SrNiAlGe2 (I4mm)

SrNiAlGe2 was derived from SrNiSnGe2 (I4mm) by replacing Sn by Al.

The geometry is from r2SCAN (our DFT code, 500 eV cutoff) under symmetry constraints. Values from PBEsol (our DFT code) follow a separate relaxation.

Computing times, on virtual CPUs of a shared AMD EPYC server
Method | k-points | One run
r2SCAN (our DFT code) | 9×9×9 | 58 s on 1 CPU
PBEsol (our DFT code) | 9×9×9 | 37 s on 1 CPU
r2SCAN+rVV10 (our DFT code) | 9×9×9 | 36 s on 1 CPU
HSE06 (our DFT code) | 7×7×7 | 50 s on 4 CPUs
PBEsol+DMFT (w2dynamics) | 10×10×10 | not given
One run is the wall time to compute the 5-atom cell from scratch, at fixed geometry with those k-points, plus any analysis of its bands, orbitals and charges, which differs between methods. DMFT's k-points and times are for primitive cells, which can have fewer atoms, and one run covers its bands and all the iterations of its loop.

The properties listed below are for a state with no moment on Ni. The plasma energy is the unscreened one, from the bands' slopes on the Fermi surface, which was sampled on a fine grid of its own, and not on the k-mesh. It is not the plasmon's energy, which is shifted by transitions between bands. Among metals that have been measured, Drude fits to optical data mostly come within 10% of such values for simple and noble metals. They are up to about 40% lower for transition metals and their compounds, and lower still for strongly correlated ones. The mean over directions is a root mean square. The resistivity is only the part that phonons cause in a perfect, ordered crystal, by the Boltzmann equation with harmonic phonons and no thermal expansion. In tests, half of 74 compounds measured 1.1 to 2 times r2SCAN's value, or 1.2 to 2.1 times PBEsol's, in part from their defects. A quarter measured more, carbides often several times as much, and a few about a third less than was computed. The mean over directions is the inverse of the mean conductivity, and is near a polycrystal's value.

The crystal is tetragonal, I4mm (No. 107), with a = 4.380 Å, c = 9.965 Å. Its sites are Ni 2a (0, 0, 0.646); Ge 4b (0, 1/2, 0.247); Sr 2a (0, 0, 0.002); Al 2a (0, 0, 0.405).

Property | Method and value
Formation energy (eV/atom) | r2SCAN gives −0.437, PBEsol gives −0.478
Volume per atom (Å³) | r2SCAN gives 19.12, PBEsol gives 18.71
Resistivity from phonons at 300 K (mean over directions), in μΩ cm | r2SCAN gives 17.8, PBEsol gives 16.0
Drude plasma energy (mean over directions), in eV | r2SCAN gives 4.62, PBEsol gives 4.53

It has no band gap in r2SCAN. It has none in HSE06 either. Local-orbital BLYP in the program SIESTA disagrees on the volume per atom, giving 20.93 Å³. Dynamical mean-field theory (PBEsol+DMFT in w2dynamics; U = 8.5 eV and J = 0.93 eV on Ni d) describes the paramagnet at 600 K. Such results depend on U and J. The paramagnet is a Fermi liquid. It has a mass enhancement of 1.1 and no large unscreened d moment.

At 0 K, r2SCAN finds no imaginary vibration in a supercell of 135 atoms.